Relaxed structures: AgCuCr2O4

Shear strain was applied to AgCuCr2O4 between [100] and [010]. The strain is the decrease of the right angle between them, in hundredths of a radian. Indices refer to the conventional cell of the ordered crystal (C2/m). On the hexagonal axes of the simpler crystal in which Cu and Ag aren't told apart, [010] is of the type <11-20>. Only the atoms relaxed in the strained cells.

AgCuCr2O4 (C2/m), +2.25% shear strain between [100] and [010], spin-polarized, relaxed in PBEsol (Quantum ESPRESSO):
{"group": "P-1", "cell": {"a": 2.969, "b": 5.118, "c": 6.112, "alpha": 97.77, "beta": 102.76, "gamma": 90.18}, "sites": [["Ag", "1a", 0, 0, 0], ["Cr", "2i", 0.2466, 0.7467, 0.4934], ["Cu", "1e", 0.5, 0.5, 0], ["O", "2i", 0.1788, 0.0635, 0.344], ["O", "2i", 0.3341, 0.4498, 0.6801]]}

AgCuCr2O4 (C2/m), +4.5% shear strain between [100] and [010], spin-polarized, relaxed in PBEsol (Quantum ESPRESSO):
{"group": "P-1", "cell": {"a": 2.969, "b": 5.118, "c": 6.08, "alpha": 97.76, "beta": 101.54, "gamma": 90.36}, "sites": [["Ag", "1a", 0, 0, 0], ["Cr", "2i", 0.2465, 0.7467, 0.4934], ["Cu", "1e", 0.5, 0.5, 0], ["O", "2i", 0.1855, 0.0635, 0.3439], ["O", "2i", 0.3283, 0.4497, 0.6802]]}

AgCuCr2O4 (C2/m), +6.75% shear strain between [100] and [010], spin-polarized, relaxed in PBEsol (Quantum ESPRESSO):
{"group": "P-1", "cell": {"a": 2.97, "b": 5.118, "c": 6.049, "alpha": 97.76, "beta": 100.31, "gamma": 90.54}, "sites": [["Ag", "1a", 0, 0, 0], ["Cr", "2i", 0.2464, 0.7467, 0.4934], ["Cu", "1e", 0.5, 0.5, 0], ["O", "2i", 0.1921, 0.0635, 0.3436], ["O", "2i", 0.3225, 0.4497, 0.6805]]}
